Computed properties of LiMg3Zn6Al2 (R3m)

This crystal was derived from Mg2Zn3Al (R-3m) by replacing 25% of the Mg by Li in an ordered pattern.

Structure relaxed by r2SCAN in a DFT program. Relaxed separately: the hybrid HSE06, PBEsol and the machine-learned potential MACE-MPA-0.

Computing times, on virtual CPUs of a shared Intel Xeon server
Method | k-points | One run
r2SCAN | 7×7×7 | 2.7 min on 2 CPUs
PBEsol | 7×7×7 | 3.3 min on 1 CPU
r2SCAN+D3(BJ) | 7×7×7 | 3.2 min on 1 CPU
HSE06 | 7×7×7 | 3.7 min on 12 CPUs
MACE-MPA-0 | n/a | under 1 s on 1 CPU
One run is the wall time to compute the 12-atom cell from scratch, at fixed geometry with those k-points, plus any analysis of its bands, orbitals and charges, which differs between methods.

HSE06 tends to make a metal's bands too wide and its moments too large, so a GGA is often nearer to measurement. The density of states is a broadened average over interpolated bands, and can be 20% or more from the value at the Fermi level itself.

data_LiMg3Zn6Al2
_symmetry_space_group_name_H-M 'R3m'
_symmetry_Int_Tables_number 160
_cell_length_a 5.186
_cell_length_b 5.186
_cell_length_c 25.331
_cell_angle_alpha 90
_cell_angle_beta 90
_cell_angle_gamma 120
loop_
_atom_site_label
_atom_site_fract_x
_atom_site_fract_y
_atom_site_fract_z
Li1 0 0 0.8127
Mg1 0 0 0.3125
Mg2 0 0 0.6895
Mg3 0 0 0.186
Al1 0 0 0.0001
Al2 0 0 0.4995
Zn1 0.5003 0.0007 0.2497
Zn2 0.1669 0.3337 0.0835

Formation energy (eV/atom): r2SCAN gives −0.127, HSE06 gives −0.100, PBEsol gives −0.111, MACE-MPA-0 gives −0.119
Volume per atom (Å³): r2SCAN gives 16.39, HSE06 gives 17.02, PBEsol gives 16.30, MACE-MPA-0 gives 16.87
Bulk modulus (GPa): PBEsol gives 67, MACE-MPA-0 gives 52
Density of states within 0.4 eV of E_F (states/eV per atom): r2SCAN gives 0.27, HSE06 gives 0.26, PBEsol gives 0.29
Shear modulus (GPa): PBEsol gives 29, MACE-MPA-0 gives 31
Debye temperature from elasticity (K): PBEsol gives 333, MACE-MPA-0 gives 347

It has no band gap in r2SCAN. It has none in HSE06 either.

At 0 K, r2SCAN finds no imaginary vibration at the zone centre. Its r2SCAN energy of mixing from Mg2Zn3Al and Li2Zn3Al in the R-3m structure is −10 meV/atom.